Relaxed structures: FeAuSb4

In FeAuSb4, one Au atom in 4 was replaced by Pd, Ag or Cd. All runs used one cell of 24 atoms, in which the atoms and the lattice relaxed.

FeAuSb4 (P21/c), relaxed in r2SCAN:
{"group": "P2_1/c", "cell": {"a": 6.452, "b": 6.457, "c": 6.536, "beta": 93.56}, "sites": [["Au", "2d", 0.5, 0, 0.5], ["Fe", "2a", 0, 0, 0], ["Sb", "4e", 0.081, 0.1443, 0.6501], ["Sb", "4e", 0.3603, 0.6196, 0.61]]}

FeAuSb4 (P21/c), relaxed in r2SCAN+rVV10:
{"group": "P2_1/c", "cell": {"a": 6.416, "b": 6.427, "c": 6.502, "beta": 93.38}, "sites": [["Au", "2d", 0.5, 0, 0.5], ["Fe", "2a", 0, 0, 0], ["Sb", "4e", 0.084, 0.1437, 0.6498], ["Sb", "4e", 0.3592, 0.6195, 0.61]]}

FeAuSb4 (P21/c), relaxed in HSE06:
{"group": "P2_1/c", "cell": {"a": 6.373, "b": 6.445, "c": 6.542, "beta": 95.08}, "sites": [["Au", "2d", 0.5, 0, 0.5], ["Fe", "2a", 0, 0, 0], ["Sb", "4e", 0.0747, 0.1446, 0.6517], ["Sb", "4e", 0.3651, 0.6219, 0.6086]]}

Pd substituting for Au in FeAuSb4 (P21/c), 1 in 4, relaxed in r2SCAN:
24
Lattice="-6.0879 -0.0147 -6.3846 6.4305 6.4643 -0.136 6.4013 -6.4352 -0.1372" pbc="T T T"
Sb 2.604 -0.77 -5.852
Sb -3.787 -0.768 -5.67
Sb 0.759 -4.162 -5.543
Sb 0.778 2.283 -5.541
Sb 6.111 -0.917 -4.373
Sb -0.393 -0.909 -4.219
Sb 4.304 2.459 -4.05
Sb 4.284 -4.052 -4.036
Fe 0.157 -3.225 -3.261
Au 3.372 0.007 -3.329
Fe 0.171 3.225 -3.26
Pd -3.044 -0.007 -3.192
Sb 2.44 -2.445 -2.607
Sb 2.46 4.066 -2.622
Sb 7.136 0.923 -2.438
Sb 0.632 0.931 -2.285
Sb 5.966 -2.269 -1.117
Sb 5.985 4.176 -1.115
Sb 10.531 0.783 -0.988
Sb 4.14 0.784 -0.806
Au 3.201 -3.218 -0.069
Fe 6.416 0.015 -0.137
Au 3.215 3.232 -0.068
Fe 0 0 0

Pd substituting for Au in FeAuSb4 (P21/c), 1 in 4, relaxed in PBEsol:
24
Lattice="-6.0905 -0.0052 -6.3444 6.3749 6.3919 -0.089 6.3642 -6.3812 -0.0889" pbc="T T T"
Sb 2.516 -0.763 -5.761
Sb -3.836 -0.754 -5.615
Sb 0.79 -4.114 -5.468
Sb 0.803 2.271 -5.47
Sb 5.957 -0.91 -4.265
Sb -0.469 -0.892 -4.161
Sb 4.263 -4.026 -3.95
Sb 4.265 2.433 -3.965
Au 3.324 0.003 -3.261
Fe 0.137 -3.193 -3.217
Pd -3.045 -0.003 -3.172
Fe 0.142 3.193 -3.217
Sb 2.383 -2.428 -2.558
Sb 2.385 4.031 -2.572
Sb 7.118 0.897 -2.362
Sb 0.692 0.915 -2.258
Sb 5.846 -2.266 -1.053
Sb 5.858 4.12 -1.055
Sb 10.485 0.76 -0.907
Sb 4.133 0.768 -0.761
Fe 6.37 0.005 -0.089
Au 3.182 -3.191 -0.044
Fe 0 0 0
Au 3.187 3.196 -0.044

Pd substituting for Au in FeAuSb4 (P21/c), 1 in 4, relaxed in r2SCAN+rVV10:
24
Lattice="-6.0562 -0.0128 -6.3579 6.3918 6.4351 -0.1324 6.3659 -6.4091 -0.1328" pbc="T T T"
Sb 2.583 -0.766 -5.825
Sb -3.774 -0.764 -5.645
Sb 0.771 -4.141 -5.516
Sb 0.79 2.278 -5.516
Sb 6.055 -0.912 -4.349
Sb -0.399 -0.904 -4.199
Sb 4.263 -4.037 -4.015
Sb 4.28 2.448 -4.029
Au 3.351 0.007 -3.312
Fe 0.155 -3.211 -3.245
Pd -3.028 -0.006 -3.179
Fe 0.168 3.211 -3.245
Sb 2.422 -2.435 -2.594
Sb 2.439 4.05 -2.608
Sb 7.1 0.917 -2.424
Sb 0.647 0.925 -2.274
Sb 5.912 -2.265 -1.107
Sb 5.931 4.154 -1.107
Sb 10.475 0.778 -0.978
Sb 4.118 0.779 -0.798
Au 3.183 -3.205 -0.066
Fe 6.379 0.013 -0.133
Au 3.196 3.218 -0.066
Fe 0 0 0

Pd substituting for Au in FeAuSb4 (P21/c), 1 in 4, relaxed in HSE06:
24
Lattice="-5.9223 -0.02 -6.3057 6.3585 6.455 -0.2271 6.3189 -6.4151 -0.2283" pbc="T T T"
Sb 2.689 -0.78 -5.895
Sb -3.62 -0.78 -5.631
Sb 0.78 -4.156 -5.547
Sb 0.801 2.271 -5.541
Sb 6.171 -0.916 -4.483
Sb -0.299 -0.915 -4.236
Sb 4.248 -4.047 -4.102
Sb 4.28 2.443 -4.114
Au 3.378 0.01 -3.381
Fe 0.198 -3.218 -3.267
Fe 0.218 3.217 -3.266
Pd -2.961 -0.01 -3.153
Sb 2.507 4.067 -2.659
Sb 2.475 -2.423 -2.648
Sb 7.054 0.935 -2.525
Sb 0.584 0.936 -2.278
Sb 5.954 -2.252 -1.221
Sb 5.975 4.176 -1.214
Sb 10.375 0.8 -1.13
Sb 4.067 0.799 -0.866
Fe 6.339 0.02 -0.228
Au 3.159 -3.208 -0.114
Au 3.179 3.227 -0.114
Fe 0 0 0
